Relaxed structures: NbAu2

In NbAu2, one Nb atom in 9 was replaced by Zr, Hf or W. All runs used one cell of 27 atoms, in which the atoms and the lattice relaxed.

NbAu2 (I4/mmm), relaxed in r2SCAN:
{"group": "I4/mmm", "cell": {"a": 2.929, "c": 12.225}, "sites": [["Au", "4e", 0, 0, 0.3374], ["Nb", "2a", 0, 0, 0]]}

NbAu2 (I4/mmm), relaxed in PBEsol:
{"group": "I4/mmm", "cell": {"a": 2.906, "c": 12.085}, "sites": [["Au", "4e", 0, 0, 0.3372], ["Nb", "2a", 0, 0, 0]]}

NbAu2 (I4/mmm), relaxed in r2SCAN+D3(BJ)-ATM:
{"group": "I4/mmm", "cell": {"a": 2.92, "c": 12.192}, "sites": [["Au", "4e", 0, 0, 0.3372], ["Nb", "2a", 0, 0, 0]]}

NbAu2 (I4/mmm), relaxed in HSE06:
{"group": "I4/mmm", "cell": {"a": 2.919, "c": 12.232}, "sites": [["Au", "4e", 0, 0, 0.3371], ["Nb", "2a", 0, 0, 0]]}

Zr substituting for Nb in NbAu2 (I4/mmm), 1 in 9, relaxed in r2SCAN:
{"group": "I4/mmm", "cell": {"a": 8.854, "c": 12.151}, "sites": [["Au", "4e", 0, 0, 0.3349], ["Au", "16m", 0.1678, 0.1678, 0.16], ["Au", "16n", 0, 0.3306, 0.3346], ["Nb", "8h", 0.1643, 0.1643, 0.5], ["Nb", "8i", 0, 0.3465, 0], ["Zr", "2a", 0, 0, 0]]}

Zr substituting for Nb in NbAu2 (I4/mmm), 1 in 9, relaxed in PBEsol:
{"group": "I4/mmm", "cell": {"a": 8.769, "c": 12.044}, "sites": [["Au", "4e", 0, 0, 0.3352], ["Au", "16m", 0.1677, 0.1677, 0.1611], ["Au", "16n", 0, 0.3311, 0.335], ["Nb", "8h", 0.165, 0.165, 0.5], ["Nb", "8i", 0, 0.3448, 0], ["Zr", "2a", 0, 0, 0]]}

Zr substituting for Nb in NbAu2 (I4/mmm), 1 in 9, relaxed in r2SCAN+D3(BJ)-ATM:
{"group": "I4/mmm", "cell": {"a": 8.828, "c": 12.117}, "sites": [["Au", "4e", 0, 0, 0.3347], ["Au", "16m", 0.1677, 0.1677, 0.1602], ["Au", "16n", 0, 0.3306, 0.3344], ["Nb", "8h", 0.1644, 0.1644, 0.5], ["Nb", "8i", 0, 0.3464, 0], ["Zr", "2a", 0, 0, 0]]}

Zr substituting for Nb in NbAu2 (I4/mmm), 1 in 9, relaxed in HSE06:
{"group": "I4/mmm", "cell": {"a": 8.846, "c": 12.111}, "sites": [["Au", "4e", 0, 0, 0.3323], ["Au", "16m", 0.1683, 0.1683, 0.1592], ["Au", "16n", 0, 0.3304, 0.334], ["Nb", "8h", 0.1618, 0.1618, 0.5], ["Nb", "8i", 0, 0.3486, 0], ["Zr", "2a", 0, 0, 0]]}

Hf substituting for Nb in NbAu2 (I4/mmm), 1 in 9, relaxed in r2SCAN:
{"group": "I4/mmm", "cell": {"a": 8.856, "c": 12.127}, "sites": [["Au", "4e", 0, 0, 0.3344], ["Au", "16m", 0.1672, 0.1672, 0.1589], ["Au", "16n", 0, 0.3303, 0.3343], ["Hf", "2a", 0, 0, 0], ["Nb", "8h", 0.1638, 0.1638, 0.5], ["Nb", "8i", 0, 0.347, 0]]}

Hf substituting for Nb in NbAu2 (I4/mmm), 1 in 9, relaxed in PBEsol:
{"group": "I4/mmm", "cell": {"a": 8.771, "c": 12.027}, "sites": [["Au", "4e", 0, 0, 0.335], ["Au", "16m", 0.1673, 0.1673, 0.1603], ["Au", "16n", 0, 0.3309, 0.3347], ["Hf", "2a", 0, 0, 0], ["Nb", "8h", 0.1645, 0.1645, 0.5], ["Nb", "8i", 0, 0.3453, 0]]}

Hf substituting for Nb in NbAu2 (I4/mmm), 1 in 9, relaxed in r2SCAN+D3(BJ)-ATM:
{"group": "I4/mmm", "cell": {"a": 8.83, "c": 12.094}, "sites": [["Au", "4e", 0, 0, 0.3343], ["Au", "16m", 0.1672, 0.1672, 0.1592], ["Au", "16n", 0, 0.3303, 0.3341], ["Hf", "2a", 0, 0, 0], ["Nb", "8h", 0.1639, 0.1639, 0.5], ["Nb", "8i", 0, 0.3469, 0]]}

Hf substituting for Nb in NbAu2 (I4/mmm), 1 in 9, relaxed in HSE06:
{"group": "I4/mmm", "cell": {"a": 8.853, "c": 12.084}, "sites": [["Au", "4e", 0, 0, 0.3319], ["Au", "16m", 0.168, 0.168, 0.1584], ["Au", "16n", 0, 0.3301, 0.3337], ["Hf", "2a", 0, 0, 0], ["Nb", "8h", 0.1613, 0.1613, 0.5], ["Nb", "8i", 0, 0.3493, 0]]}

W substituting for Nb in NbAu2 (I4/mmm), 1 in 9, relaxed in r2SCAN:
{"group": "I4/mmm", "cell": {"a": 8.768, "c": 12.215}, "sites": [["Au", "4e", 0, 0, 0.3384], ["Au", "16m", 0.1661, 0.1661, 0.1642], ["Au", "16n", 0, 0.3351, 0.3394], ["Nb", "8h", 0.1669, 0.1669, 0.5], ["Nb", "8i", 0, 0.3238, 0], ["W", "2a", 0, 0, 0]]}

W substituting for Nb in NbAu2 (I4/mmm), 1 in 9, relaxed in PBEsol:
{"group": "I4/mmm", "cell": {"a": 8.701, "c": 12.083}, "sites": [["Au", "4e", 0, 0, 0.3381], ["Au", "16m", 0.166, 0.166, 0.1639], ["Au", "16n", 0, 0.3348, 0.3388], ["Nb", "8h", 0.1668, 0.1668, 0.5], ["Nb", "8i", 0, 0.3254, 0], ["W", "2a", 0, 0, 0]]}

W substituting for Nb in NbAu2 (I4/mmm), 1 in 9, relaxed in r2SCAN+D3(BJ)-ATM:
{"group": "I4/mmm", "cell": {"a": 8.744, "c": 12.177}, "sites": [["Au", "4e", 0, 0, 0.3383], ["Au", "16m", 0.1661, 0.1661, 0.1644], ["Au", "16n", 0, 0.3351, 0.3391], ["Nb", "8h", 0.167, 0.167, 0.5], ["Nb", "8i", 0, 0.3237, 0], ["W", "2a", 0, 0, 0]]}

W substituting for Nb in NbAu2 (I4/mmm), 1 in 9, relaxed in HSE06:
{"group": "I4/mmm", "cell": {"a": 8.748, "c": 12.198}, "sites": [["Au", "4e", 0, 0, 0.3389], ["Au", "16m", 0.166, 0.166, 0.165], ["Au", "16n", 0, 0.3353, 0.3394], ["Nb", "8h", 0.1679, 0.1679, 0.5], ["Nb", "8i", 0, 0.322, 0], ["W", "2a", 0, 0, 0]]}
